Cubic MgCr5O8 from first principles

This crystal was derived from MgCr5S8 (F-43m) by replacing S by O.

Structure relaxed by PBEsol in the program Quantum ESPRESSO. Relaxed separately: r2SCAN-L (VASP) and LDA (VASP).

Computing times, on virtual CPUs of a shared Intel Xeon server
Method | k-points | One run
PBEsol (Quantum ESPRESSO) | 5×5×5 | 1.8 min on 8 CPUs
LDA (VASP) | 5×5×5 | not given
r2SCAN (GPAW) | 5×5×5 | not given
r2SCAN-L (VASP) | 5×5×5 | not given
HSEsol (VASP) | 3×3×3 | not given
One run is the wall time to compute the 14-atom cell from scratch, at fixed geometry with those k-points, plus any analysis of its bands, orbitals and charges, which differs between methods.

A machine-learned potential finds that this structure, once disturbed, distorts and gains at least 7 meV per atom. PBEsol often misses the gap of magnetic compounds like this one. r2SCAN-L is an orbital-free form of r2SCAN, which takes the density's Laplacian in place of the kinetic energy density. Bulk MgCr5O8 was computed with parallel spins. At its relaxed geometry under PBEsol, one antiparallel start ends within 15 meV per magnetic atom, so the true order is left open.

The crystal is cubic (F-43m). Its primitive cell in extended XYZ format, in Å:
14
Lattice="0 4.1747 4.1747 4.1747 0 4.1747 4.1747 4.1747 0" pbc="T T T"
Mg 0 0 0
O 3.236 5.113 3.236
O 3.236 3.236 5.113
O 5.113 5.113 5.113
O 5.113 3.236 3.236
O 3.029 1.145 3.029
O 3.029 3.029 1.145
O 1.145 1.145 1.145
O 1.145 3.029 3.029
Cr 6.262 6.262 6.262
Cr 5.22 3.13 5.22
Cr 5.22 5.22 3.13
Cr 3.13 3.13 3.13
Cr 3.13 5.22 5.22

Property | Method and value
Formation energy (eV/atom) | PBEsol gives −2.016
Spin moment per atom (μB) | PBEsol gives 1.14, r2SCAN-L gives 1.14, LDA gives 1.11
Volume per atom (Å³) | PBEsol gives 10.39, r2SCAN-L gives 10.61, LDA gives 10.11

It has no band gap in PBEsol. The hybrid HSE06 in the program VASP has no result, as it failed a test of convergence. PBEsol+DMFT in the program w2dynamics has no result, as its self-consistent loop didn't settle.